Relaxed structures: BiF5

One point defect at a time was put into BiF5: F vacancy (1-fold site); Bi vacancy; H interstitial. The perfect cell has 24 atoms. Its lattice was held, and the atoms relaxed.

BiF5 (I4/m), relaxed in PBE+D3(BJ) (Quantum ESPRESSO):
{"group": "I4/m", "cell": {"a": 6.643, "c": 4.336}, "sites": [["Bi", "2a", 0, 0, 0], ["F", "2b", 0, 0, 0.5], ["F", "8h", 0.0923, 0.2857, 0]]}

A neutral F vacancy (1-fold site) in BiF5 (I4/m), 24-atom cell, spin-polarized, relaxed in PBE+D3(BJ) (Quantum ESPRESSO):
23
Lattice="0 -6.6434 4.3358 6.6434 0 -4.3358 0 6.6434 4.3358" pbc="T T T"
F 1.856 0.699 -0.082
F 5.96 1.916 -0.118
Bi 6.614 -6.613 0
F 4.732 -0.624 0.032
Bi 6.614 0.03 0
F 3.325 3.308 0.036
F 5.96 -4.727 0.118
F 4.091 -5.633 2.168
F 1.399 -3.665 2.168
Bi 3.467 -3.705 2.168
F 5.141 -2.494 2.168
F 0.142 -0.057 2.168
F 6.61 0.122 2.168
F 3.938 1.401 2.168
F 1.41 2.664 2.168
Bi 3.307 3.307 2.168
F 5.207 3.941 2.168
F 2.66 5.2 2.168
F 0.657 -1.839 4.338
F 4.732 -0.624 4.304
F 3.325 3.308 4.299
F 0.657 4.804 4.334
F 1.856 0.699 4.418

A neutral Bi vacancy in BiF5 (I4/m), 24-atom cell, spin-polarized, relaxed in PBE+D3(BJ) (Quantum ESPRESSO):
23
Lattice="0 -6.6434 4.3358 6.6434 0 -4.3358 0 6.6434 4.3358" pbc="T T T"
F 6.468 0.095 -1.994
F 1.935 0.071 -0.567
Bi 6.557 0.097 0.045
F 3.35 3.306 0.009
F 4.632 -0.581 0.07
F 5.871 2.006 0.051
F 6.201 5.079 0.065
F 1.351 0.949 0.372
F 5.156 -2.724 2.039
F 2.835 5.29 2.017
F 3.82 -5.166 2.051
F 6.529 0.118 2.096
F 1.308 2.907 2.146
Bi 3.241 -3.26 2.166
F 3.716 1.401 2.229
Bi 3.256 3.341 2.183
F 1.331 -3.819 2.261
F 2.697 -1.343 2.271
F 5.185 3.782 2.402
F 3.049 3.49 4.339
F 0.597 -1.807 4.387
F 5.113 -0.673 4.387
F 1.82 0.786 4.356

A neutral H interstitial in BiF5 (I4/m), 24-atom cell, relaxed in PBE+D3(BJ) (Quantum ESPRESSO):
25
Lattice="0 -6.6434 4.3358 6.6434 0 -4.3358 0 6.6434 4.3358" pbc="T T T"
F 6.152 -4.351 0
H 6.619 -3.452 0
F 3.394 -3.386 0
F 4.762 -0.721 0
Bi 0.158 -0.09 0
F 2.046 0.724 0
F 6.128 1.836 0
F 2.689 -1.46 2.126
F 5.241 3.993 2.116
F 4.05 -5.207 2.185
F 1.482 -4.014 2.162
Bi 3.363 -3.337 2.169
F 5.241 -2.65 2.219
F 0.068 -0.068 2.21
F 4.05 1.436 2.151
F 1.482 2.63 2.174
Bi 3.363 3.306 2.167
F 2.689 5.183 2.21
F 3.336 -3.267 4.336
F 0.56 -2.134 4.336
F 4.763 -0.324 4.336
Bi 0.025 -0.097 4.336
F 1.983 0.326 4.336
F 0.691 4.601 4.336
F 0.068 -0.068 6.461
